Relaxed structures: GaSb2Se

Shear strain was applied to GaSb2Se between [0001] and [11-20]. The strain is the decrease of the right angle between them, in hundredths of a radian. Indices refer to the conventional cell of the ordered crystal (R3m). Only the atoms relaxed in the strained cells.

GaSb2Se (R3m), relaxed in r2SCAN+D3(BJ) (VASP):
{"group": "R3m", "cell": {"a": 3.944, "c": 23.614}, "sites": [["Ga", "3a", 0, 0, 0.9989], ["Sb", "3a", 0, 0, 0.2409], ["Sb", "3a", 0, 0, 0.5018], ["Se", "3a", 0, 0, 0.7151]]}

GaSb2Se (R3m), relaxed in rev-vdW-DF2 (VASP):
{"group": "R3m", "cell": {"a": 4.028, "c": 22.702}, "sites": [["Ga", "3a", 0, 0, 0.9997], ["Sb", "3a", 0, 0, 0.5033], ["Sb", "3a", 0, 0, 0.761], ["Se", "3a", 0, 0, 0.2792]]}

GaSb2Se (R3m), relaxed in vdW-DF-cx (SIESTA):
{"group": "R3m", "cell": {"a": 4.046, "c": 22.675}, "sites": [["Ga", "3a", 0, 0, 0.9995], ["Sb", "3a", 0, 0, 0.2394], ["Sb", "3a", 0, 0, 0.4969], ["Se", "3a", 0, 0, 0.7209]]}

GaSb2Se (R3m), +1.8% shear strain between [0001] and [11-20], relaxed in r2SCAN+D3(BJ) (VASP):
4
Lattice="-0.019 -1.972 -3.4156 -0.038 -3.944 0 -7.8532 1.9058 1.1385" pbc="T T T"
Sb -2.22 -3.983 -2.279
Sb -3.913 -1.985 -1.139
Ga -0.064 -3.933 0.001
Se -6.73 -0.067 0.001

GaSb2Se (R3m), +3.6% shear strain between [0001] and [11-20], relaxed in r2SCAN+D3(BJ) (VASP):
4
Lattice="-0.038 -1.972 -3.4156 -0.076 -3.944 0 -7.8342 1.8396 1.1385" pbc="T T T"
Ga -0.136 -5.878 -3.409
Sb -2.261 -4.037 -2.287
Sb -3.935 -2.012 -1.144
Se -6.727 -0.121 0.008

GaSb2Se (R3m), +3.6% shear strain between [0001] and [11-20], relaxed in rev-vdW-DF2 (VASP):
4
Lattice="-0.0365 -2.0139 -3.4882 -0.073 -4.0279 0 -7.5313 1.8787 1.1627" pbc="T T T"
Ga -7.632 -4.132 -2.325
Sb -2.218 -4.116 -2.328
Sb -3.898 -2.049 -1.163
Se -6.337 -0.128 0.002

GaSb2Se (R3m), +3.6% shear strain between [0001] and [11-20], relaxed in vdW-DF-cx (SIESTA):
4
Lattice="-0.0365 -2.0228 -3.5035 -0.073 -4.0455 0 -7.5239 1.887 1.1678" pbc="T T T"
Sb -2.207 -4.134 -2.335
Sb -3.889 -2.059 -1.166
Ga -0.083 -4.013 -0.002
Se -6.327 -0.129 0

GaSb2Se (R3m), +5.4% shear strain between [0001] and [11-20], relaxed in r2SCAN+D3(BJ) (VASP):
4
Lattice="-0.057 -1.972 -3.4156 -0.114 -3.944 0 -7.8152 1.7734 1.1385" pbc="T T T"
Ga -0.194 -5.901 -3.398
Sb -2.298 -4.041 -2.299
Sb -3.953 -1.999 -1.153
Se -6.728 -0.214 0.018

GaSb2Se (R3m), +5.4% shear strain between [0001] and [11-20], relaxed in rev-vdW-DF2 (VASP):
4
Lattice="-0.0548 -2.0139 -3.4882 -0.1096 -4.0279 0 -7.513 1.8111 1.1627" pbc="T T T"
Ga -7.666 -4.188 -2.324
Sb -2.258 -4.155 -2.33
Sb -3.92 -2.066 -1.164
Se -6.333 -0.194 0.004

GaSb2Se (R3m), +5.4% shear strain between [0001] and [11-20], relaxed in vdW-DF-cx (SIESTA):
4
Lattice="-0.0547 -2.0228 -3.5035 -0.1095 -4.0455 0 -7.5056 1.8191 1.1678" pbc="T T T"
Sb -2.246 -4.169 -2.337
Sb -3.909 -2.074 -1.167
Ga -0.117 -4.006 -0.002
Se -6.324 -0.197 0.003
